Crystal record: CaHfLi2Sn4 (P4/mmm)

This crystal was built from CaHfAg2Sn4 (P4/mmm; itself made from TbAgSn2 by substitution) by replacing Ag by Li.

Structure relaxed by PBEsol in the program VASP. Relaxed separately: the machine-learned potential PET-OMAD-S.

Computing times, on virtual CPUs of a shared server
Method | k-points | One run
PBEsol (VASP) | 8×8×5 | 3.3 min on 2 CPUs
PET-OMAD-S | n/a | under 1 s on 1 CPU
One run is the wall time to compute the 8-atom cell from scratch, at fixed geometry with those k-points, plus any analysis of its bands, orbitals and charges, which differs between methods.

The density of states is a broadened average over interpolated bands, and can be 20% or more from the value at the Fermi level itself. In a related crystal, the density of states at E_F still moved on a denser k-mesh.

The crystal is tetragonal (P4/mmm). Its primitive cell in POSCAR format:
CaHfLi2Sn4
1.0
3.1879 0 3.1879
3.1879 0 -3.1879
0 8.6346 0
Ca Li Sn Hf
1 2 4 1
Direct
0 0 0.5
0.5 0.5 0
0.5 0.5 0.5
0 0.5 0.235
0.5 0 0.235
0 0.5 0.765
0.5 0 0.765
0 0 0

Property | PBEsol | PET-OMAD-S
Formation energy (eV/atom) | −0.439 | −0.456
Volume per atom (Å³) | 21.94 | 21.71
Bulk modulus (GPa) | n/a | 56
Density of states at E_F (states/eV per atom) | 0.39 | n/a
Shear modulus (GPa) | n/a | 34
Highest phonon at Γ (cm⁻¹) | n/a | 331

It has no band gap in PBEsol, and the states at the Fermi level are mainly Sn p and Hf d. Local-orbital rev-vdW-DF2 in the program CP2K disagrees on the volume per atom, giving 23.51 Å³.

At 0 K, local-orbital rev-vdW-DF2 in the program CP2K finds no imaginary vibration at the zone centre.